Relaxed structures: BaNiO2

In BaNiO2, one Ni atom in 8 was replaced by Rh or Ir. All runs used one cell of 32 atoms, in which the atoms and the lattice relaxed.

Rh substituting for Ni in BaNiO2 (Cmcm), 1 in 8, spin-polarized, relaxed in HSE06:
{"group": "C2/m", "cell": {"a": 9.646, "b": 11.524, "c": 10.338, "beta": 117.66}, "sites": [["Ba", "4i", 0.0484, 0.5, 0.347], ["Ba", "4i", 0.0501, 0, 0.3478], ["Ba", "8j", 0.2044, 0.2502, 0.155], ["Ni", "2b", 0, 0.5, 0], ["Ni", "4f", 0.25, 0.25, 0.5], ["Ni", "4h", 0, 0.2499, 0.5], ["Ni", "4i", 0.2454, 0.5, 0.0007], ["O", "8j", 0.0826, 0.3919, 0.9199], ["O", "8j", 0.0976, 0.1122, 0.9146], ["O", "8j", 0.1634, 0.3584, 0.5776], ["O", "8j", 0.1641, 0.1418, 0.5782], ["Rh", "2a", 0, 0, 0]]}

Rh substituting for Ni in BaNiO2 (Cmcm), 1 in 8, spin-polarized, relaxed in PBEsol (doubtful):
{"group": "C2/m", "cell": {"a": 9.482, "b": 11.277, "c": 10.342, "beta": 117.16}, "sites": [["Ba", "4i", 0.0463, 0, 0.344], ["Ba", "4i", 0.0499, 0.5, 0.3465], ["Ba", "8j", 0.2028, 0.2486, 0.1546], ["Ni", "2b", 0, 0.5, 0], ["Ni", "4f", 0.25, 0.25, 0.5], ["Ni", "4h", 0, 0.2497, 0.5], ["Ni", "4i", 0.2431, 0.5, 0.0002], ["O", "8j", 0.0791, 0.3895, 0.9158], ["O", "8j", 0.0985, 0.1144, 0.9122], ["O", "8j", 0.1645, 0.3599, 0.5801], ["O", "8j", 0.1654, 0.1399, 0.5805], ["Rh", "2a", 0, 0, 0]]}

Rh substituting for Ni in BaNiO2 (Cmcm), 1 in 8, spin-polarized, relaxed in r2SCAN:
{"group": "C2/m", "cell": {"a": 9.546, "b": 11.435, "c": 10.425, "beta": 117.2}, "sites": [["Ba", "4i", 0.0472, 0, 0.3457], ["Ba", "4i", 0.0496, 0.5, 0.347], ["Ba", "8j", 0.2031, 0.2487, 0.1557], ["Ni", "2b", 0, 0.5, 0], ["Ni", "4f", 0.25, 0.25, 0.5], ["Ni", "4h", 0, 0.2499, 0.5], ["Ni", "4i", 0.2448, 0.5, 0.001], ["O", "8j", 0.0813, 0.3909, 0.9186], ["O", "8j", 0.0983, 0.1137, 0.9126], ["O", "8j", 0.1641, 0.3593, 0.5789], ["O", "8j", 0.165, 0.1408, 0.5796], ["Rh", "2a", 0, 0, 0]]}

Ir substituting for Ni in BaNiO2 (Cmcm), 1 in 8, spin-polarized, relaxed in HSE06:
{"group": "C2/m", "cell": {"a": 9.691, "b": 11.503, "c": 10.341, "beta": 117.64}, "sites": [["Ba", "4i", 0.048, 0.5, 0.3471], ["Ba", "4i", 0.0515, 0, 0.3481], ["Ba", "8j", 0.2048, 0.2503, 0.1556], ["Ir", "2a", 0, 0, 0], ["Ni", "2b", 0, 0.5, 0], ["Ni", "4f", 0.25, 0.25, 0.5], ["Ni", "4h", 0, 0.2498, 0.5], ["Ni", "4i", 0.2423, 0.5, 0.9986], ["O", "8j", 0.0811, 0.3913, 0.9189], ["O", "8j", 0.1001, 0.1114, 0.9157], ["O", "8j", 0.1629, 0.3583, 0.5769], ["O", "8j", 0.1636, 0.1418, 0.5775]]}

Ir substituting for Ni in BaNiO2 (Cmcm), 1 in 8, spin-polarized, relaxed in PBEsol (doubtful):
{"group": "C2/m", "cell": {"a": 9.525, "b": 11.264, "c": 10.34, "beta": 117.14}, "sites": [["Ba", "4i", 0.0486, 0, 0.3455], ["Ba", "4i", 0.0498, 0.5, 0.3472], ["Ba", "8j", 0.2043, 0.2494, 0.156], ["Ir", "2a", 0, 0, 0], ["Ni", "2b", 0, 0.5, 0], ["Ni", "4f", 0.25, 0.25, 0.5], ["Ni", "4h", 0, 0.2496, 0.5], ["Ni", "4i", 0.2409, 0.5, 0.998], ["O", "8j", 0.0781, 0.3892, 0.9153], ["O", "8j", 0.0999, 0.1137, 0.913], ["O", "8j", 0.1642, 0.3599, 0.5798], ["O", "8j", 0.165, 0.1398, 0.5801]]}

Ir substituting for Ni in BaNiO2 (Cmcm), 1 in 8, spin-polarized, relaxed in r2SCAN:
{"group": "C2/m", "cell": {"a": 9.589, "b": 11.423, "c": 10.428, "beta": 117.2}, "sites": [["Ba", "4i", 0.0489, 0, 0.3465], ["Ba", "4i", 0.049, 0.5, 0.3469], ["Ba", "8j", 0.2036, 0.2491, 0.1562], ["Ir", "2a", 0, 0, 0], ["Ni", "2b", 0, 0.5, 0], ["Ni", "4f", 0.25, 0.25, 0.5], ["Ni", "4h", 0, 0.2498, 0.5], ["Ni", "4i", 0.2423, 0.5, 0.9994], ["O", "8j", 0.0799, 0.3905, 0.9177], ["O", "8j", 0.0999, 0.1129, 0.9131], ["O", "8j", 0.1636, 0.3592, 0.5783], ["O", "8j", 0.1645, 0.1409, 0.579]]}
